Ag2CuPTe4 (I-4)

The starting structure is a calculated one from the Alexandria database (agm004786596).

How was it computed?
The geometry is from r2SCAN (our DFT code, 500 eV cutoff) under symmetry constraints. Single-point runs followed with the hybrid HSE06 (our DFT code). Values from PBEsol (our DFT code) and the machine-learned potential PET-MAD-S 1.6 follow a separate relaxation.

Computing times, on virtual CPUs of a shared AMD EPYC server
Method | k-points | One run
r2SCAN (our DFT code) | 8×8×8 | 4.1 min on 1 CPU
r2SCAN (VASP) | 8×8×8 | not given
PBEsol (our DFT code) | 8×8×8 | 2.8 min on 1 CPU
LAK (VASP) | 8×8×8 | not given
N12-SX (VASP) | 5×5×5 | not given
HSE06 (our DFT code) | 5×5×5 | 54 s on 6 CPUs
PET-MAD-S 1.6 | n/a | under 1 s on 1 CPU
One run is the wall time to compute the 8-atom cell from scratch, at fixed geometry with those k-points, plus any analysis of its bands, orbitals and charges, which differs between methods.

Spin-orbit coupling is left out of the properties listed below, though the crystal holds Te. The formation energy's elemental references include orthorhombic P.

Where are the atoms?
The crystal is tetragonal, I-4 (No. 82), with a = 6.301 Å, c = 11.579 Å. Its sites are P 2c (0, 1/2, 1/4); Cu 2b (0, 0, 1/2); Ag 2a (0, 0, 0), 2d (1/2, 0, 1/4); Te 8g (0.216, 0.257, 0.3775). Cu has 4 Te at 2.54 Å; Ag has 4 Te at 2.75 to 2.83 Å.

What does the calculation predict?
Property | r2SCAN | HSE06 | PBEsol | PET-MAD-S 1.6
Band gap (eV) | 0.05 | 0.52 | 0.00 | n/a
Formation energy (eV/atom) | −0.016 | n/a | 0.053 | −0.024
Volume per atom (Å³) | 28.73 | n/a | 27.78 | 28.74
Bulk modulus (GPa) | n/a | n/a | n/a | 47

The r2SCAN gap is so narrow that the bands may be crossed or inverted.

What is known of its stability?
At 0 K, PET-MAD-S 1.6 finds no imaginary vibration in a supercell of 64 atoms.